CdSnW2O8 (P2)

This crystal was derived from CdZnW2O8 (P2; itself made from ZnWO4 by substitution) by replacing Zn by Sn.

How was it computed?
Structure relaxed by PBE in the program VASP. Also run on that structure: the hybrid HSE06@PBE (GPAW). Relaxed separately: the machine-learned potential SevenNet-0.

Computing times, on virtual CPUs of a shared server
Method | k-points | One run
PBE (VASP) | 7×6×7 | not given
HSE06@PBE (GPAW) | 4×3×4 | 6.6 min on 8 CPUs
SevenNet-0 | n/a | under 1 s on 1 CPU
One run is the wall time to compute the 12-atom cell from scratch, at fixed geometry with those k-points, plus any analysis of its bands, orbitals and charges, which differs between methods.

Spin-orbit coupling is left out of the properties listed below, though the crystal holds W.

Where are the atoms?
The crystal is monoclinic (P2). Its primitive cell in extended XYZ format, in Å:
12
Lattice="-0.078 0 -5.2192 0 6.1831 0 5.1593 0 -0.0195" pbc="T T T"
O 4.063 0.578 -4.17
O 1.019 0.578 -1.069
O 3.562 5.605 -1.01
O 1.519 5.605 -4.229
O 1.773 2.177 -4.013
O 3.308 2.177 -1.226
O 0.576 3.97 -1.247
O 4.505 3.97 -3.992
Sn 2.541 4.332 -2.619
Cd -0.039 1.899 -2.61
W 2.58 1.061 -0.01
W 0 5.147 0

Cd has 6 O at 2.29 to 2.55 Å; Sn has 6 O at 2.29 to 2.68 Å; W has 6 O at 1.80 to 2.19 Å.

What does the calculation predict?
Band gap (eV): PBE gives 1.50, HSE06@PBE gives 2.59
Formation energy (eV/atom): PBE gives −1.855
Volume per atom (Å³): PBE gives 13.88, SevenNet-0 gives 14.04
Harmonic-mean hole mass (m_e): PBE gives 0.79

In PBE the gap is indirect; the valence edge is mainly O p and Sn s; the conduction edge is mainly W d.

What is known of its stability?
At 0 K, SevenNet-0 finds almost no stiffness against one strain.